Relaxed structures: NdTlSe2

Films of NdTlSe2 with (11-20) faces were cut to different thicknesses. Each has the bulk's composition, and bare surfaces. The in-plane lattice was held at the bulk's, and all atoms relaxed.

NdTlSe2 (R-3m), spin-polarized, not the ground state, relaxed in PBEsol (VASP):
{"group": "R-3m", "cell": {"a": 4.237, "c": 22.528}, "sites": [["Nd", "3b", 0, 0, 0.5], ["Se", "6c", 0, 0, 0.2369], ["Tl", "3a", 0, 0, 0]]}

NdTlSe2 (R-3m), spin-polarized, not the ground state, relaxed in r2SCAN (VASP):
{"group": "R-3m", "cell": {"a": 4.321, "c": 22.921}, "sites": [["Nd", "3b", 0, 0, 0.5], ["Se", "6c", 0, 0, 0.2361], ["Tl", "3a", 0, 0, 0]]}

The (11-20) surface of NdTlSe2 (R-3m), 4.2 Å film, spin-polarized, not the ground state, relaxed in PBEsol (VASP):
8
Lattice="7.8979 0.0001 0 -2.2732 6.9779 0 0 0 15.1186" pbc="T T F"
Tl -1.137 3.489 6.502
Se 1.63 1.605 6.618
Se 3.995 5.373 6.618
Nd 3.949 0 6.84
Nd 2.812 3.489 8.279
Se 5.131 1.884 8.5
Se 0.493 5.094 8.5
Tl 0 0 8.616

The (11-20) surface of NdTlSe2 (R-3m), 4.2 Å film, spin-polarized, not the ground state, relaxed in MS0 (VASP):
8
Lattice="8.0219 -0.0131 0 -2.3206 7.1232 0 0 0 15.1186" pbc="T T F"
Se 1.693 1.599 6.522
Se 4.009 5.511 6.522
Tl -1.16 3.562 6.552
Nd 4.011 -0.007 6.992
Nd 2.851 3.555 8.126
Tl 0 0 8.567
Se 5.169 1.949 8.597
Se 0.532 5.161 8.597
